K2PdSSe (Cm)

This crystal was derived from Rb2PdSSe (Imm2) by rearranging the S and Se atoms into a pattern of space group Cm, then replacing Rb by K.

Method
Structure relaxed by r2SCAN in the program VASP. Also run on that structure: the hybrid HSE06 (VASP). Relaxed separately: PBEsol (GPAW).

Computing times, on virtual CPUs of a shared Intel Xeon server
Method | k-points | One run
r2SCAN (VASP) | 3×3×3 | not given
r2SCAN (GPAW) | 3×3×3 | 19 min on 6 CPUs
PBEsol (GPAW) | 3×3×3 | 4.3 min on 6 CPUs
mBEEF (VASP) | 3×3×3 | not given
HSE06 (VASP) | 2×2×2 | not given
sX-LDA (VASP) | 2×2×2 | not given
One run is the wall time to compute the 20-atom cell from scratch, at fixed geometry with those k-points, plus any analysis of its bands, orbitals and charges, which differs between methods.

The formation energy's elemental references include the S8 molecule.

Properties
Method | Band gap (eV) | Formation energy (eV/atom) | Volume per atom (Å³)
r2SCAN | 1.15 | −1.068 | 25.67
HSE06 | 1.99 | n/a | n/a
PBEsol | 0.89 | −0.916 | 24.89

In r2SCAN the gap is indirect; the conduction edge is mainly Pd d.

Stability
At 0 K, the machine-learned potential MACE-MPA-0+D3(BJ) finds no imaginary vibration at the zone centre.

Structure
The crystal is monoclinic (Cm). Its primitive cell in extended XYZ format, in Å:
20
Lattice="-3.6906 0 7.2933 -5.5373 4.7669 -3.6473 -5.5373 -4.7669 -3.6473" pbc="T T T"
S -5.543 0 -1.891
S -9.256 0 -1.905
S -12.918 0 -1.904
S -1.812 0 2.261
Se -5.505 0 5.448
Se -9.23 0 -5.085
Se -5.539 0 2.201
Se -9.257 0 2.194
K -5.526 2.905 -3.467
K -3.682 -1.846 0.177
K -7.392 -1.862 0.07
K -11.085 -1.83 0.069
K -5.526 -2.905 -3.467
K -3.682 1.846 0.177
K -7.392 1.862 0.07
K -11.085 1.83 0.069
Pd -11.1 0 -3.447
Pd -3.622 0 3.814
Pd -7.412 0 3.849
Pd -7.396 0 -3.417